Relaxed structures from a DFT study of Fe on C's site in SiC (F-43m); neutral, Fe relaxed off the site, like an interstitial beside a vacancy

They can include metastable forms, forms that only their symmetry keeps from distorting, and reference structures, such as a clean host or a free molecule. Many lattices were held, and may come from another functional.

A supercell with the defect (31 C, 1 Fe and 32 Si atoms), relaxed in r2SCAN:
64
Lattice="0 8.7081 0 -8.7081 0 0 0 0 8.7081" pbc="T T T"
Si -4.334 0.011 0.013
Si -6.544 6.509 0.013
Fe -6.925 0.393 0.395
C -3.274 1.098 1.1
C -1.049 3.224 1.064
C -5.412 3.334 1.097
C -7.631 5.449 1.1
C -3.255 5.43 1.095
C -5.432 7.607 1.09
C -1.159 7.587 1.097
Si -8.598 2.065 2.068
Si -4.374 2.175 2.178
Si -2.152 4.327 2.172
Si -6.523 4.371 2.184
Si -4.352 6.527 2.187
Si 0 6.549 2.178
Si -2.196 8.698 2.184
Si -6.478 8.653 2.355
C -1.049 1.061 3.227
C -7.594 3.224 3.227
C -5.412 1.095 3.337
C -3.257 3.255 3.257
C -5.44 5.445 3.279
C -1.08 5.431 3.258
C -7.628 7.587 3.337
C -3.27 7.615 3.279
Si -2.152 2.17 4.329
Si -8.703 4.327 4.329
Si -6.523 2.182 4.373
Si -4.343 4.349 4.351
Si -6.527 6.513 4.384
Si -2.174 6.518 4.351
Si -4.338 8.702 4.384
Si -0.007 8.698 4.373
C -3.255 1.093 5.433
C -5.44 3.277 5.448
C -1.08 3.255 5.434
C -7.626 5.43 5.433
C -3.264 5.439 5.441
C -1.102 7.615 5.447
C -7.631 1.098 5.451
C -5.441 7.616 5.454
Si -6.544 0.011 6.511
Si -4.352 2.184 6.529
Si -2.174 4.349 6.52
Si -6.527 4.381 6.515
Si -4.356 6.531 6.533
Si -0.009 6.526 6.529
Si -2.206 8.702 6.515
Si 0 2.175 6.551
C -5.432 1.088 7.609
C -1.159 1.095 7.589
C -7.628 3.334 7.589
C -3.27 3.277 7.617
C -1.102 5.445 7.617
C -5.441 5.452 7.619
C -7.621 7.607 7.609
C -3.277 7.616 7.619
Si -2.196 2.182 8.701
Si -6.478 2.353 8.655
Si -4.338 4.381 8.705
Si -0.007 4.371 8.701
Si -2.206 6.513 8.705
Si -0.178 8.653 8.655

A supercell with the defect (107 C, 1 Fe and 108 Si atoms), relaxed in r2SCAN:
216
Lattice="0 13.0622 0 -13.0622 0 0 0 0 13.0622" pbc="T T T"
Si -8.687 0.015 0.015
Si -4.363 -0.001 -0.001
Si -6.533 2.186 0.002
Si -10.884 6.541 -0.001
Si -6.524 6.541 0
Si -8.709 8.713 0.004
Si -4.364 8.701 0
Si -0.009 8.71 0.002
Si -10.9 10.864 0.015
Si -6.536 10.886 0.004
Fe -11.301 0.417 0.416
C -7.621 1.1 1.1
C -3.274 1.087 1.087
C -1.043 3.22 1.055
C -9.753 3.343 1.093
C -5.444 3.269 1.09
C -3.25 5.427 1.086
C -11.972 5.451 1.087
C -7.602 5.464 1.092
C -9.798 7.626 1.093
C -5.439 7.616 1.092
C -1.093 7.621 1.09
C -11.985 9.798 1.1
C -7.624 9.801 1.097
C -3.288 9.779 1.092
C -1.166 11.93 1.093
C -9.795 11.971 1.089
C -5.449 11.975 1.093
Si -12.932 2.047 2.047
Si -6.533 0.003 2.186
Si -8.722 2.18 2.179
Si -4.356 2.175 2.175
Si -2.144 4.322 2.163
Si -10.871 4.374 2.178
Si -6.53 4.357 2.179
Si -13.06 6.533 2.175
Si -8.704 6.539 2.18
Si -4.345 6.522 2.177
Si -10.887 8.71 2.186
Si -6.53 8.707 2.182
Si -2.18 8.707 2.179
Si -8.713 10.89 2.191
Si -4.362 10.881 2.18
Si -0.002 10.899 2.179
Si -2.197 13.049 2.178
Si -10.831 13.007 2.367
C -1.042 1.055 3.22
C -11.94 3.22 3.22
C -9.753 1.094 3.343
C -5.443 1.09 3.269
C -7.622 3.268 3.268
C -3.249 3.253 3.254
C -5.435 5.438 3.266
C -1.076 5.426 3.254
C -9.792 5.454 3.274
C -11.975 7.621 3.27
C -7.616 7.62 3.271
C -3.261 7.612 3.266
C -9.797 9.795 3.278
C -5.443 9.792 3.271
C -1.091 9.799 3.268
C -11.979 11.93 3.343
C -7.618 11.974 3.278
C -3.277 11.969 3.274
Si -2.144 2.163 4.321
Si -13.048 4.322 4.321
Si -4.341 4.347 4.347
Si -2.17 6.519 4.347
Si -4.356 -0.001 4.358
Si -10.871 2.178 4.374
Si -6.53 2.18 4.357
Si -8.706 4.358 4.358
Si -10.884 6.534 4.357
Si -6.525 6.528 4.355
Si -8.704 8.706 4.361
Si -4.351 8.702 4.355
Si -0.002 8.707 4.357
Si -10.88 10.857 4.397
Si -6.528 10.882 4.361
Si -2.181 10.883 4.358
Si -0.001 13.049 4.374
Si -8.68 13.057 4.397
C -3.25 1.087 5.427
C -5.435 3.266 5.438
C -1.077 3.253 5.426
C -11.972 5.427 5.427
C -7.615 5.444 5.444
C -3.259 5.436 5.436
C -9.796 7.62 5.448
C -5.44 7.616 5.443
C -1.089 7.612 5.438
C -7.618 9.795 5.45
C -3.267 9.792 5.444
C -5.443 11.973 5.448
C -11.972 1.087 5.451
C -7.602 1.092 5.464
C -9.792 3.274 5.454
C -11.977 9.779 5.465
C -9.79 11.967 5.463
C -1.097 11.969 5.454
Si -10.884 -0.001 6.541
Si -6.524 0 6.541
Si -2.181 -0.001 6.533
Si -13.06 2.175 6.533
Si -8.704 2.181 6.539
Si -4.344 2.177 6.521
Si -2.17 4.347 6.518
Si -10.884 4.358 6.534
Si -6.525 4.355 6.528
Si -8.705 6.532 6.532
Si -4.349 6.527 6.526
Si 0 6.522 6.522
Si -10.885 8.701 6.541
Si -6.529 8.706 6.533
Si -2.178 8.702 6.528
Si -8.704 10.881 6.544
Si -4.355 10.882 6.532
Si -0.003 10.881 6.539
C -9.798 1.093 7.626
C -5.439 1.092 7.617
C -1.092 1.09 7.621
C -11.975 3.269 7.621
C -7.616 3.271 7.621
C -3.261 3.266 7.612
C -9.796 5.448 7.62
C -5.44 5.443 7.617
C -1.089 5.438 7.612
C -11.977 7.616 7.616
C -7.619 7.621 7.621
C -3.266 7.616 7.617
C -9.799 9.796 7.627
C -5.444 9.796 7.621
C -1.094 9.792 7.62
C -11.978 11.975 7.626
C -7.619 11.976 7.627
C -3.271 11.973 7.62
Si -8.709 0.004 8.713
Si -4.364 0 8.701
Si -0.009 0.003 8.71
Si -10.888 2.186 8.71
Si -6.53 2.182 8.707
Si -2.18 2.18 8.707
Si -8.704 4.361 8.706
Si -4.351 4.355 8.702
Si -0.002 4.357 8.707
Si -10.885 6.541 8.701
Si -6.529 6.533 8.706
Si -2.178 6.528 8.702
Si -8.708 8.711 8.711
Si -4.356 8.706 8.706
Si -0.005 8.707 8.707
Si -10.889 10.886 8.713
Si -6.534 10.885 8.711
Si -2.184 10.882 8.705
C -11.985 1.1 9.798
C -7.624 1.096 9.801
C -3.287 1.092 9.779
C -9.797 3.277 9.795
C -5.444 3.271 9.793
C -1.091 3.268 9.799
C -7.618 5.45 9.795
C -3.267 5.444 9.792
C -11.977 5.464 9.779
C -9.799 7.627 9.796
C -5.444 7.621 9.796
C -1.094 7.62 9.793
C -11.982 9.801 9.801
C -7.623 9.8 9.8
C -3.273 9.795 9.795
C -9.8 11.977 9.8
C -5.45 11.976 9.796
C -1.101 11.974 9.795
Si -10.9 0.015 10.864
Si -6.536 0.004 10.886
Si -8.713 2.191 10.89
Si -4.362 2.181 10.881
Si -0.002 2.18 10.899
Si -10.88 4.397 10.857
Si -6.529 4.361 10.881
Si -2.181 4.358 10.883
Si -8.704 6.545 10.881
Si -4.355 6.532 10.882
Si -0.003 6.539 10.881
Si -10.889 8.713 10.886
Si -6.534 8.711 10.885
Si -2.184 8.706 10.881
Si -8.713 10.89 10.89
Si -4.367 10.881 10.881
Si -0.014 10.89 10.89
Si -2.22 13.057 10.857
C -1.166 1.094 11.93
C -11.979 3.343 11.93
C -9.796 1.09 11.973
C -5.449 1.093 11.975
C -7.618 3.277 11.974
C -3.277 3.274 11.969
C -5.443 5.448 11.973
C -9.79 5.462 11.967
C -1.097 5.454 11.969
C -11.978 7.626 11.975
C -7.619 7.627 11.976
C -3.271 7.62 11.973
C -9.8 9.8 11.977
C -5.45 9.796 11.976
C -1.101 9.795 11.974
C -11.974 11.971 11.972
C -7.623 11.977 11.977
C -3.285 11.967 11.967
Si -2.197 2.178 13.048
Si -10.831 2.367 13.008
Si -0.001 4.374 13.048
Si -0.19 13.007 13.008
Si -8.68 4.397 13.057
Si -4.356 4.358 13.061
Si -2.18 6.534 13.061
Si -2.22 10.857 13.057

A supercell with the defect (31 C, 1 Fe and 32 Si atoms), relaxed in HSE06 with r2SCAN's correction to the forces for the k-mesh:
64
Lattice="0 8.6873 0 -8.6873 0 0 0 0 8.6873" pbc="T T T"
Si -4.328 0.016 0.014
Si -6.529 6.501 0.014
Fe -6.919 0.401 0.403
C -3.269 1.098 1.099
C -1.043 3.213 1.062
C -5.399 3.331 1.097
C -7.615 5.439 1.1
C -3.25 5.42 1.096
C -5.428 7.598 1.092
C -1.16 7.57 1.097
Si -8.559 2.045 2.044
Si -4.364 2.175 2.173
Si -2.143 4.317 2.165
Si -6.509 4.365 2.18
Si -4.343 6.517 2.182
Si -0.001 6.538 2.173
Si -2.191 8.682 2.18
Si -6.469 8.643 2.352
C -1.044 1.061 3.215
C -7.578 3.213 3.215
C -5.4 1.095 3.332
C -3.25 3.249 3.251
C -5.429 5.435 3.274
C -1.079 5.42 3.251
C -7.613 7.57 3.332
C -3.265 7.599 3.274
Si -2.144 2.167 4.315
Si -8.68 4.317 4.315
Si -4.332 4.342 4.34
Si -2.169 6.505 4.34
Si -6.509 2.181 4.363
Si -6.512 6.501 4.374
Si -4.328 8.686 4.374
Si -0.008 8.682 4.363
C -7.615 1.098 5.441
C -3.25 1.094 5.422
C -1.079 3.249 5.422
C -5.429 3.272 5.437
C -7.611 5.42 5.422
C -3.259 5.429 5.431
C -5.432 7.602 5.444
C -1.102 7.599 5.437
Si -6.53 0.016 6.499
Si -4.344 2.184 6.515
Si -0.001 2.175 6.536
Si -2.168 4.342 6.504
Si -6.512 4.376 6.499
Si -4.346 6.52 6.518
Si -0.01 6.517 6.515
Si -2.202 8.686 6.5
C -5.427 1.089 7.599
C -1.16 1.095 7.572
C -7.613 3.331 7.571
C -3.265 3.272 7.601
C -5.432 5.443 7.603
C -1.102 5.435 7.601
C -7.608 7.598 7.6
C -3.273 7.602 7.604
Si -6.469 2.355 8.641
Si -0.18 8.643 8.641
Si -2.191 2.181 8.681
Si -4.328 4.376 8.684
Si -0.008 4.365 8.68
Si -2.202 6.502 8.684

A supercell with the defect (31 C, 1 Fe and 32 Si atoms), relaxed in PBEsol with r2SCAN's correction to the forces for the k-mesh:
64
Lattice="0 8.7165 0 -8.7165 0 0 0 0 8.7165" pbc="T T T"
Si -4.335 0.018 0.017
Si -6.554 6.518 0.016
Fe -6.857 0.317 0.32
C -3.279 1.105 1.108
C -1.056 3.235 1.07
C -5.427 3.333 1.104
C -3.261 5.437 1.101
C -7.644 5.456 1.106
C -5.428 7.607 1.1
C -1.156 7.604 1.103
Si -8.645 2.11 2.107
Si -4.382 2.182 2.181
Si -2.159 4.341 2.18
Si -6.531 4.383 2.186
Si -4.356 6.537 2.191
Si -0.001 6.564 2.18
Si -2.201 8.713 2.187
Si -6.475 8.657 2.343
C -1.056 1.068 3.235
C -7.608 3.235 3.235
C -5.427 1.103 3.337
C -3.265 3.262 3.264
C -1.085 5.443 3.264
C -5.448 5.453 3.286
C -7.641 7.604 3.336
C -3.276 7.626 3.286
Si -2.16 2.18 4.339
Si -0.001 4.341 4.338
Si -6.533 2.19 4.381
Si -4.35 4.359 4.358
Si -6.534 6.526 4.387
Si -2.178 6.531 4.358
Si -4.345 8.716 4.387
Si -0.008 8.713 4.381
C -3.26 1.098 5.439
C -1.085 3.262 5.444
C -7.638 5.437 5.44
C -7.645 1.105 5.458
C -5.449 3.284 5.456
C -3.271 5.448 5.45
C -5.45 7.627 5.462
C -1.107 7.626 5.455
Si -6.554 0.018 6.514
Si -4.357 2.191 6.536
Si -6.535 4.389 6.525
Si -2.179 4.359 6.529
Si -4.361 6.542 6.541
Si -0.012 6.537 6.535
Si -2.208 8.716 6.525
Si -0.002 2.182 6.561
C -5.432 1.097 7.611
C -1.158 1.103 7.607
C -7.641 3.334 7.606
C -3.277 3.284 7.628
C -5.451 5.462 7.63
C -1.106 5.453 7.627
C -7.638 7.607 7.607
C -3.283 7.627 7.629
Si -2.202 2.19 8.712
Si -6.476 2.344 8.655
Si -4.346 4.389 8.714
Si -0.007 4.383 8.71
Si -2.208 6.526 8.714
Si -0.164 8.657 8.654
